Relaxed structures: ZnTiO3

In ZnTiO3, one Ti atom in 8 was replaced by Ca, Re or Ir. All runs used one cell of 40 atoms, in which the atoms and the lattice relaxed.

Ca substituting for Ti in ZnTiO3 (R3c), 1 in 8, spin-polarized, relaxed in r2SCAN:
{"group": "R3", "cell": {"a": 10.228, "c": 13.963}, "sites": [["Ca", "3a", 0, 0, 0.7751], ["O", "9b", 0.0012, 0.8254, 0.0489], ["O", "9b", 0.0177, 0.3441, 0.7229], ["O", "9b", 0.021, 0.1723, 0.2186], ["O", "9b", 0.0211, 0.6741, 0.2107], ["O", "9b", 0.0256, 0.8175, 0.713], ["O", "9b", 0.1534, 0.482, 0.2189], ["O", "9b", 0.1625, 0.1401, 0.3825], ["O", "9b", 0.1647, 0.0101, 0.8948], ["Ti", "3a", 0, 0, 0.278], ["Ti", "9b", 0.0001, 0.4984, 0.779], ["Ti", "9b", 0.0077, 0.5113, 0.2787], ["Zn", "3a", 0, 0, 0.4948], ["Zn", "3a", 0, 0, 0.985], ["Zn", "9b", 0.001, 0.4993, 0.4972], ["Zn", "9b", 0.0075, 0.5018, 0.9982]]}

Ca substituting for Ti in ZnTiO3 (R3c), 1 in 8, spin-polarized, relaxed in PBEsol:
{"group": "R3", "cell": {"a": 10.204, "c": 13.921}, "sites": [["Ca", "3a", 0, 0, 0.7764], ["O", "9b", 0.0021, 0.8247, 0.0493], ["O", "9b", 0.0187, 0.3438, 0.7221], ["O", "9b", 0.0206, 0.1724, 0.2185], ["O", "9b", 0.0218, 0.6751, 0.2114], ["O", "9b", 0.025, 0.818, 0.7135], ["O", "9b", 0.1533, 0.4818, 0.2184], ["O", "9b", 0.1622, 0.1398, 0.3823], ["O", "9b", 0.166, 0.0106, 0.8944], ["Ti", "3a", 0, 0, 0.2789], ["Ti", "9b", 0.0013, 0.4996, 0.7789], ["Ti", "9b", 0.0071, 0.5095, 0.279], ["Zn", "3a", 0, 0, 0.4951], ["Zn", "3a", 0, 0, 0.9865], ["Zn", "9b", 0.0013, 0.4999, 0.4965], ["Zn", "9b", 0.0071, 0.502, 0.9978]]}

Ca substituting for Ti in ZnTiO3 (R3c), 1 in 8, spin-polarized, relaxed in r2SCAN+rVV10:
{"group": "R3", "cell": {"a": 10.207, "c": 13.891}, "sites": [["Ca", "3a", 0, 0, 0.7746], ["O", "9b", 0.001, 0.8254, 0.0489], ["O", "9b", 0.0181, 0.3438, 0.7224], ["O", "9b", 0.0207, 0.1726, 0.2183], ["O", "9b", 0.0217, 0.6748, 0.211], ["O", "9b", 0.0252, 0.8171, 0.7135], ["O", "9b", 0.1535, 0.4819, 0.2187], ["O", "9b", 0.1623, 0.1399, 0.3822], ["O", "9b", 0.1645, 0.0099, 0.8945], ["Ti", "3a", 0, 0, 0.2781], ["Ti", "9b", 0.0004, 0.4985, 0.7791], ["Ti", "9b", 0.0073, 0.5107, 0.2791], ["Zn", "3a", 0, 0, 0.4951], ["Zn", "3a", 0, 0, 0.9852], ["Zn", "9b", 0.0011, 0.4998, 0.4974], ["Zn", "9b", 0.0076, 0.502, 0.9983]]}

Re substituting for Ti in ZnTiO3 (R3c), 1 in 8, spin-polarized, relaxed in r2SCAN:
{"group": "R3", "cell": {"a": 10.2, "c": 13.741}, "sites": [["O", "9b", 0.02, 0.6705, 0.2147], ["O", "9b", 0.0218, 0.3512, 0.7158], ["O", "9b", 0.0222, 0.8465, 0.7133], ["O", "9b", 0.0232, 0.1719, 0.2163], ["O", "9b", 0.1504, 0.6711, 0.716], ["O", "9b", 0.1508, 0.478, 0.2158], ["O", "9b", 0.1612, 0.1449, 0.3826], ["O", "9b", 0.1642, 0.0158, 0.8817], ["Re", "3a", 0, 0, 0.7901], ["Ti", "3a", 0, 0, 0.2795], ["Ti", "9b", 0.0053, 0.5053, 0.2807], ["Ti", "9b", 0.1674, 0.8325, 0.1122], ["Zn", "3a", 0, 0, 0.0075], ["Zn", "3a", 0, 0, 0.5009], ["Zn", "9b", 0.0006, 0.4989, 0.0002], ["Zn", "9b", 0.1684, 0.3375, 0.8326]]}

Re substituting for Ti in ZnTiO3 (R3c), 1 in 8, spin-polarized, relaxed in PBEsol:
{"group": "R3", "cell": {"a": 10.177, "c": 13.692}, "sites": [["O", "9b", 0.0194, 0.6702, 0.2142], ["O", "9b", 0.022, 0.8487, 0.7125], ["O", "9b", 0.0224, 0.3522, 0.7153], ["O", "9b", 0.024, 0.1719, 0.216], ["O", "9b", 0.1502, 0.6717, 0.7156], ["O", "9b", 0.1506, 0.4768, 0.2154], ["O", "9b", 0.1609, 0.1452, 0.3823], ["O", "9b", 0.1644, 0.0166, 0.88], ["Re", "3a", 0, 0, 0.7904], ["Ti", "3a", 0, 0, 0.2802], ["Ti", "9b", 0.0042, 0.5049, 0.2818], ["Ti", "9b", 0.1678, 0.8316, 0.1131], ["Zn", "3a", 0, 0, 0.0104], ["Zn", "3a", 0, 0, 0.5031], ["Zn", "9b", 0.0002, 0.4983, 0.0003], ["Zn", "9b", 0.1684, 0.3384, 0.8334]]}

Re substituting for Ti in ZnTiO3 (R3c), 1 in 8, spin-polarized, relaxed in r2SCAN+rVV10:
{"group": "R3", "cell": {"a": 10.181, "c": 13.679}, "sites": [["O", "9b", 0.02, 0.6707, 0.2144], ["O", "9b", 0.022, 0.3511, 0.7156], ["O", "9b", 0.022, 0.8463, 0.7131], ["O", "9b", 0.0235, 0.1721, 0.216], ["O", "9b", 0.1505, 0.6714, 0.7156], ["O", "9b", 0.151, 0.4777, 0.2156], ["O", "9b", 0.161, 0.1448, 0.3823], ["O", "9b", 0.1642, 0.0155, 0.8815], ["Re", "3a", 0, 0, 0.7899], ["Ti", "3a", 0, 0, 0.2798], ["Ti", "9b", 0.005, 0.5051, 0.281], ["Ti", "9b", 0.1674, 0.8324, 0.1125], ["Zn", "3a", 0, 0, 0.008], ["Zn", "3a", 0, 0, 0.5017], ["Zn", "9b", 0.0006, 0.4988, 0.0006], ["Zn", "9b", 0.1684, 0.3376, 0.8331]]}

Ir substituting for Ti in ZnTiO3 (R3c), 1 in 8, spin-polarized, relaxed in r2SCAN:
{"group": "R3", "cell": {"a": 10.195, "c": 13.71}, "sites": [["Ir", "3a", 0, 0, 0.7909], ["O", "9b", 0.0205, 0.6706, 0.2147], ["O", "9b", 0.0208, 0.8462, 0.7134], ["O", "9b", 0.0225, 0.3521, 0.7152], ["O", "9b", 0.023, 0.172, 0.2161], ["O", "9b", 0.1504, 0.6717, 0.7158], ["O", "9b", 0.1504, 0.4781, 0.2153], ["O", "9b", 0.1613, 0.1447, 0.3825], ["O", "9b", 0.1635, 0.0152, 0.8813], ["Ti", "3a", 0, 0, 0.2791], ["Ti", "9b", 0.0059, 0.5054, 0.2806], ["Ti", "9b", 0.1668, 0.8325, 0.1124], ["Zn", "3a", 0, 0, 0.0072], ["Zn", "3a", 0, 0, 0.5003], ["Zn", "9b", 0.0005, 0.4984, 0.002], ["Zn", "9b", 0.168, 0.3361, 0.8326]]}

Ir substituting for Ti in ZnTiO3 (R3c), 1 in 8, spin-polarized, relaxed in PBEsol:
{"group": "R3", "cell": {"a": 10.174, "c": 13.662}, "sites": [["Ir", "3a", 0, 0, 0.7912], ["O", "9b", 0.0204, 0.6705, 0.2146], ["O", "9b", 0.0213, 0.847, 0.7135], ["O", "9b", 0.0228, 0.3527, 0.7146], ["O", "9b", 0.0236, 0.1721, 0.2158], ["O", "9b", 0.1503, 0.6717, 0.7155], ["O", "9b", 0.1505, 0.4775, 0.2151], ["O", "9b", 0.1611, 0.1447, 0.3823], ["O", "9b", 0.1638, 0.0157, 0.8804], ["Ti", "3a", 0, 0, 0.2797], ["Ti", "9b", 0.0056, 0.5049, 0.2812], ["Ti", "9b", 0.1668, 0.8322, 0.1129], ["Zn", "3a", 0, 0, 0.0078], ["Zn", "3a", 0, 0, 0.5012], ["Zn", "9b", 0.0002, 0.4983, 0.0023], ["Zn", "9b", 0.1684, 0.8315, 0.833]]}

Ir substituting for Ti in ZnTiO3 (R3c), 1 in 8, spin-polarized, relaxed in r2SCAN+rVV10:
{"group": "R3", "cell": {"a": 10.177, "c": 13.646}, "sites": [["Ir", "3a", 0, 0, 0.7907], ["O", "9b", 0.0205, 0.6708, 0.2145], ["O", "9b", 0.0207, 0.8461, 0.7132], ["O", "9b", 0.0227, 0.352, 0.715], ["O", "9b", 0.0232, 0.1722, 0.2158], ["O", "9b", 0.1505, 0.6719, 0.7155], ["O", "9b", 0.1506, 0.4779, 0.2151], ["O", "9b", 0.161, 0.1446, 0.3823], ["O", "9b", 0.1635, 0.0151, 0.8811], ["Ti", "3a", 0, 0, 0.2795], ["Ti", "9b", 0.0057, 0.5052, 0.2809], ["Ti", "9b", 0.1668, 0.8325, 0.1127], ["Zn", "3a", 0, 0, 0.0076], ["Zn", "3a", 0, 0, 0.501], ["Zn", "9b", 0.0007, 0.4984, 0.0023], ["Zn", "9b", 0.1681, 0.3363, 0.8331]]}
